Relaxed structures: V6GaSi

Biaxial strain was applied to V6GaSi in the (001) plane. Positive strain is tensile. Indices refer to the conventional cell of the ordered crystal (Pm-3). The atoms and the rest of the lattice relaxed, so that the only stress is the imposed one.

V6GaSi (Pm-3), -1.5% biaxial strain in the (001) plane, spin-polarized, relaxed in PBE (GPAW):
{"group": "Pmmm", "cell": {"a": 4.683, "b": 4.683, "c": 4.834}, "sites": [["Ga", "1a", 0, 0, 0], ["Si", "1h", 0.5, 0.5, 0.5], ["V", "2k", 0.2629, 0.5, 0], ["V", "2n", 0, 0.2506, 0.5], ["V", "2s", 0.5, 0, 0.2571]]}

V6GaSi (Pm-3), +1.5% biaxial strain in the (001) plane, spin-polarized, relaxed in PBE (GPAW):
{"group": "Pmmm", "cell": {"a": 4.679, "b": 4.826, "c": 4.826}, "sites": [["Ga", "1a", 0, 0, 0], ["Si", "1h", 0.5, 0.5, 0.5], ["V", "2k", 0.2574, 0.5, 0], ["V", "2n", 0, 0.2513, 0.5], ["V", "2s", 0.5, 0, 0.2624]]}

V6GaSi (Pm-3), +3% biaxial strain in the (001) plane, spin-polarized, relaxed in PBE (GPAW):
{"group": "Pmmm", "cell": {"a": 4.626, "b": 4.897, "c": 4.897}, "sites": [["Ga", "1a", 0, 0, 0], ["Si", "1h", 0.5, 0.5, 0.5], ["V", "2k", 0.257, 0.5, 0], ["V", "2n", 0, 0.2469, 0.5], ["V", "2s", 0.5, 0, 0.2648]]}

V6GaSi (Pm-3), +3% biaxial strain in the (001) plane, other dimensions held, spin-polarized, relaxed in PBE (GPAW):
{"group": "Pmmm", "cell": {"a": 4.754, "b": 4.897, "c": 4.897}, "sites": [["Ga", "1a", 0, 0, 0], ["Si", "1h", 0.5, 0.5, 0.5], ["V", "2k", 0.2578, 0.5, 0], ["V", "2n", 0, 0.2514, 0.5], ["V", "2s", 0.5, 0, 0.2628]]}
